Relaxed structures: CuRuCoNi

In CuRuCoNi, every Co atom was replaced by Mo, Rh or Ir. Each began in the structure of CuRuCoNi, and the atoms and the lattice relaxed within its symmetry.

CuRuRhNi (F-43m), held on the lattice of CuRuCoNi, spin-polarized, relaxed in PBEsol (VASP):
{"group": "F-43m", "cell": {"a": 5.721}, "sites": [["Cu", "4b", 0, 0, 0.5], ["Ni", "4d", 0.25, 0.25, 0.75], ["Rh", "4a", 0, 0, 0], ["Ru", "4c", 0.25, 0.25, 0.25]]}
